Relaxed structures: Ga2B2P3Sb

Biaxial strain was applied to Ga2B2P3Sb in the (0001) plane. Positive strain is tensile. Indices refer to the conventional cell of the ordered crystal (R3m). The atoms and the rest of the lattice relaxed, so that the only stress is the imposed one.

Ga2B2P3Sb (R3m), relaxed in HSE06 (VASP):
{"group": "R3m", "cell": {"a": 3.657, "c": 36.231}, "sites": [["B", "3a", 0, 0, 0.4983], ["B", "3a", 0, 0, 0.761], ["Ga", "3a", 0, 0, 0.2435], ["Ga", "3a", 0, 0, 0.9995], ["P", "3a", 0, 0, 0.3082], ["P", "3a", 0, 0, 0.5524], ["P", "3a", 0, 0, 0.8146], ["Sb", "3a", 0, 0, 0.0725]]}

Ga2B2P3Sb (R3m), +1.5% biaxial strain in the (0001) plane, relaxed in HSE06 (VASP):
{"group": "R3m", "cell": {"a": 3.712, "c": 36.046}, "sites": [["B", "3a", 0, 0, 0.4984], ["B", "3a", 0, 0, 0.7607], ["Ga", "3a", 0, 0, 0.2433], ["Ga", "3a", 0, 0, 0.9991], ["P", "3a", 0, 0, 0.3085], ["P", "3a", 0, 0, 0.5527], ["P", "3a", 0, 0, 0.8146], ["Sb", "3a", 0, 0, 0.0726]]}

Ga2B2P3Sb (R3m), +1.5% biaxial strain in the (0001) plane, relaxed in PBEsol (VASP):
{"group": "R3m", "cell": {"a": 3.702, "c": 35.953}, "sites": [["B", "3a", 0, 0, 0.2392], ["B", "3a", 0, 0, 0.5016], ["Ga", "3a", 0, 0, 0.001], ["Ga", "3a", 0, 0, 0.7566], ["P", "3a", 0, 0, 0.1852], ["P", "3a", 0, 0, 0.4472], ["P", "3a", 0, 0, 0.6916], ["Sb", "3a", 0, 0, 0.9276]]}

Ga2B2P3Sb (R3m), +1.5% biaxial strain in the (0001) plane, relaxed in r2SCAN (VASP):
{"group": "R3m", "cell": {"a": 3.72, "c": 36.047}, "sites": [["B", "3a", 0, 0, 0.4987], ["B", "3a", 0, 0, 0.7607], ["Ga", "3a", 0, 0, 0.2434], ["Ga", "3a", 0, 0, 0.9988], ["P", "3a", 0, 0, 0.3084], ["P", "3a", 0, 0, 0.553], ["P", "3a", 0, 0, 0.8146], ["Sb", "3a", 0, 0, 0.0722]]}

Ga2B2P3Sb (R3m), +3% biaxial strain in the (0001) plane, relaxed in HSE06 (VASP):
{"group": "R3m", "cell": {"a": 3.767, "c": 35.876}, "sites": [["B", "3a", 0, 0, 0.2395], ["B", "3a", 0, 0, 0.5014], ["Ga", "3a", 0, 0, 0.0012], ["Ga", "3a", 0, 0, 0.7569], ["P", "3a", 0, 0, 0.1854], ["P", "3a", 0, 0, 0.4469], ["P", "3a", 0, 0, 0.6913], ["Sb", "3a", 0, 0, 0.9274]]}

Ga2B2P3Sb (R3m), +3% biaxial strain in the (0001) plane, relaxed in PBEsol (VASP):
{"group": "R3m", "cell": {"a": 3.757, "c": 35.768}, "sites": [["B", "3a", 0, 0, 0.4985], ["B", "3a", 0, 0, 0.7605], ["Ga", "3a", 0, 0, 0.2432], ["Ga", "3a", 0, 0, 0.9987], ["P", "3a", 0, 0, 0.3087], ["P", "3a", 0, 0, 0.5532], ["P", "3a", 0, 0, 0.8148], ["Sb", "3a", 0, 0, 0.0725]]}

Ga2B2P3Sb (R3m), +3% biaxial strain in the (0001) plane, relaxed in r2SCAN (VASP):
{"group": "R3m", "cell": {"a": 3.775, "c": 35.878}, "sites": [["B", "3a", 0, 0, 0.4989], ["B", "3a", 0, 0, 0.7605], ["Ga", "3a", 0, 0, 0.2432], ["Ga", "3a", 0, 0, 0.9985], ["P", "3a", 0, 0, 0.3087], ["P", "3a", 0, 0, 0.5534], ["P", "3a", 0, 0, 0.8147], ["Sb", "3a", 0, 0, 0.0723]]}

Ga2B2P3Sb (R3m), +4.5% biaxial strain in the (0001) plane, relaxed in HSE06 (VASP):
{"group": "R3m", "cell": {"a": 3.822, "c": 35.715}, "sites": [["B", "3a", 0, 0, 0.2398], ["B", "3a", 0, 0, 0.5013], ["Ga", "3a", 0, 0, 0.0016], ["Ga", "3a", 0, 0, 0.7571], ["P", "3a", 0, 0, 0.1853], ["P", "3a", 0, 0, 0.4466], ["P", "3a", 0, 0, 0.6911], ["Sb", "3a", 0, 0, 0.9273]]}

Ga2B2P3Sb (R3m), +4.5% biaxial strain in the (0001) plane, relaxed in PBEsol (VASP):
{"group": "R3m", "cell": {"a": 3.812, "c": 35.593}, "sites": [["B", "3a", 0, 0, 0.2398], ["B", "3a", 0, 0, 0.5013], ["Ga", "3a", 0, 0, 0.0017], ["Ga", "3a", 0, 0, 0.757], ["P", "3a", 0, 0, 0.1852], ["P", "3a", 0, 0, 0.4465], ["P", "3a", 0, 0, 0.6911], ["Sb", "3a", 0, 0, 0.9275]]}

Ga2B2P3Sb (R3m), +4.5% biaxial strain in the (0001) plane, relaxed in r2SCAN (VASP):
{"group": "R3m", "cell": {"a": 3.83, "c": 35.723}, "sites": [["B", "3a", 0, 0, 0.2398], ["B", "3a", 0, 0, 0.501], ["Ga", "3a", 0, 0, 0.0018], ["Ga", "3a", 0, 0, 0.757], ["P", "3a", 0, 0, 0.1854], ["P", "3a", 0, 0, 0.4463], ["P", "3a", 0, 0, 0.6911], ["Sb", "3a", 0, 0, 0.9276]]}

Ga2B2P3Sb (R3m), +4.5% biaxial strain in the (0001) plane, other dimensions held, relaxed in HSE06 (VASP):
{"group": "R3m", "cell": {"a": 3.822, "c": 36.231}, "sites": [["B", "3a", 0, 0, 0.2394], ["B", "3a", 0, 0, 0.5012], ["Ga", "3a", 0, 0, 0.0014], ["Ga", "3a", 0, 0, 0.7571], ["P", "3a", 0, 0, 0.1854], ["P", "3a", 0, 0, 0.4469], ["P", "3a", 0, 0, 0.6913], ["Sb", "3a", 0, 0, 0.9273]]}

Ga2B2P3Sb (R3m), +4.5% biaxial strain in the (0001) plane, other dimensions held, relaxed in PBEsol (VASP):
{"group": "R3m", "cell": {"a": 3.812, "c": 36.145}, "sites": [["B", "3a", 0, 0, 0.2394], ["B", "3a", 0, 0, 0.5012], ["Ga", "3a", 0, 0, 0.0015], ["Ga", "3a", 0, 0, 0.757], ["P", "3a", 0, 0, 0.1853], ["P", "3a", 0, 0, 0.4468], ["P", "3a", 0, 0, 0.6913], ["Sb", "3a", 0, 0, 0.9274]]}

Ga2B2P3Sb (R3m), +4.5% biaxial strain in the (0001) plane, other dimensions held, relaxed in r2SCAN (VASP):
{"group": "R3m", "cell": {"a": 3.83, "c": 36.227}, "sites": [["B", "3a", 0, 0, 0.2394], ["B", "3a", 0, 0, 0.5009], ["Ga", "3a", 0, 0, 0.0017], ["Ga", "3a", 0, 0, 0.757], ["P", "3a", 0, 0, 0.1854], ["P", "3a", 0, 0, 0.4466], ["P", "3a", 0, 0, 0.6914], ["Sb", "3a", 0, 0, 0.9276]]}
